Relaxed structures: CeFe2Zn3

In CeFe2Zn3, every Fe atom was replaced by Co, Pd or Pt. Each began in the structure of CeFe2Zn3, and the atoms and the lattice relaxed within its symmetry.

CeFe2Zn3 (P6/mmm), spin-polarized, unstable to distortion according to a learned potential, relaxed in LDA (our DFT code):
{"group": "P6/mmm", "cell": {"a": 4.893, "c": 4.181}, "sites": [["Ce", "1a", 0, 0, 0], ["Fe", "2c", "1/3", "2/3", 0], ["Zn", "3g", 0, 0.5, 0.5]]}

CeFe2Zn3 (P6/mmm), spin-polarized, unstable to distortion according to a learned potential, relaxed in r2SCAN (VASP) (doubtful):
{"group": "P6/mmm", "cell": {"a": 5.125, "c": 4.31}, "sites": [["Ce", "1a", 0, 0, 0], ["Fe", "2c", "1/3", "2/3", 0], ["Zn", "3g", 0, 0.5, 0.5]]}

CePd2Zn3 (P6/mmm), spin-polarized, relaxed in PBEsol (VASP):
{"group": "P6/mmm", "cell": {"a": 5.232, "c": 4.309}, "sites": [["Ce", "1a", 0, 0, 0], ["Pd", "2c", "1/3", "2/3", 0], ["Zn", "3g", 0, 0.5, 0.5]]}

CePd2Zn3 (P6/mmm), spin-polarized, relaxed in r2SCAN (VASP) (doubtful):
{"group": "P6/mmm", "cell": {"a": 5.33, "c": 4.298}, "sites": [["Ce", "1a", 0, 0, 0], ["Pd", "2c", "1/3", "2/3", 0], ["Zn", "3g", 0, 0.5, 0.5]]}

CePt2Zn3 (P6/mmm), spin-polarized, relaxed in r2SCAN (VASP) (doubtful):
{"group": "P6/mmm", "cell": {"a": 5.366, "c": 4.247}, "sites": [["Ce", "1a", 0, 0, 0], ["Pt", "2c", "1/3", "2/3", 0], ["Zn", "3g", 0, 0.5, 0.5]]}

CePd2Zn3 (P6/mmm), held on the lattice of CeFe2Zn3, spin-polarized, relaxed in PBEsol (VASP):
{"group": "P6/mmm", "cell": {"a": 4.985, "c": 4.244}, "sites": [["Ce", "1a", 0, 0, 0], ["Pd", "2c", "1/3", "2/3", 0], ["Zn", "3g", 0, 0.5, 0.5]]}

CePd2Zn3 (P6/mmm), held on the lattice of CeFe2Zn3, spin-polarized, relaxed in LDA (our DFT code):
{"group": "P6/mmm", "cell": {"a": 4.893, "c": 4.181}, "sites": [["Ce", "1a", 0, 0, 0], ["Pd", "2c", "1/3", "2/3", 0], ["Zn", "3g", 0, 0.5, 0.5]]}

CePd2Zn3 (P6/mmm), held on the lattice of CeFe2Zn3, spin-polarized, relaxed in r2SCAN (VASP) (doubtful):
{"group": "P6/mmm", "cell": {"a": 5.102, "c": 4.314}, "sites": [["Ce", "1a", 0, 0, 0], ["Pd", "2c", "1/3", "2/3", 0], ["Zn", "3g", 0, 0.5, 0.5]]}
